Pb4GeS2Se3 (R-3m)

Pb4GeS2Se3 was modelled from Pb4SnS2Se3 (R-3m; itself made from Pb4SnSe5 by substitution) by replacing Sn by Ge.

How was it computed?
The DFT code relaxed the cell in HSE06, with the DFT code's soft PAW datasets, plane waves to 420 eV, Gaussian smearing of 0.02 eV. A copy was also relaxed with r2SCAN and the machine-learned potential PET-OMat-S.

Computing times, on virtual CPUs of a shared AMD EPYC server
Method | k-points | One run
HSE06 | 7×7×7 | 48 s on 16 CPUs
r2SCAN | 7×7×7 | 92 s on 1 CPU
r2SCAN+rVV10 | 7×7×7 | 54 s on 1 CPU
PBE0 | 4×4×4 | 77 s on 2 CPUs
PET-OMat-S | n/a | under 1 s on 1 CPU
One run is the wall time to compute the 10-atom cell from scratch, at fixed geometry with those k-points, plus any analysis of its bands, orbitals and charges, which differs between methods. Semilocal runs correct the energies, forces and stresses of PBE0 for a coarse k-mesh, and a single run's time leaves them out.

Spin-orbit coupling is left out of the properties listed below, though the crystal holds Pb. The formation energy's elemental references include the S8 molecule.

Where are the atoms?
The crystal is trigonal (R-3m). Its primitive cell in extended XYZ format, in Å:
10
Lattice="-4.2226 0 0 2.1113 -3.6568 0 2.1113 1.2189 17.3259" pbc="T T T"
S 0 0 5.1
S 0 -2.438 12.226
Se 0 -2.438 1.517
Se 2.111 -1.219 8.663
Se 0 0 15.809
Ge 0 0 0
Pb 2.111 -1.219 13.946
Pb 0 0 10.51
Pb 0 -2.438 6.816
Pb -2.111 -1.219 3.38

What is known of its stability?
The polar vibrations of monochalcogenides of Ge, Sn or Pb are sensitive to the pseudopotential, the basis and, with a narrow gap or none, the k-mesh. Under one functional, two programs can differ on them by tens of cm⁻¹, and even on whether the cell is stable, so a difference between methods needn't come from the functional. At 0 K, PBEsol in a DFT program finds no imaginary vibration at the zone centre, though PET-OMat-S finds it unstable, with imaginary vibration at the zone centre (down to 58i cm⁻¹).

What does the calculation predict?
Property | HSE06 | r2SCAN | PET-OMat-S
Band gap (eV) | 0.68 | 0.53 | n/a
Formation energy (eV/atom) | −0.486 | −0.561 | −0.476
Volume per atom (Å³) | 26.75 | 26.84 | 27.32
Bulk modulus (GPa) | n/a | n/a | 48

PBE0 typically makes a semiconductor's gap 0.5 eV too wide. The hybrid PBE0 in a DFT program disagrees on the band gap, giving 1.24 eV. PBEsol in a DFT program disagrees on the band gap, giving 0.07 eV.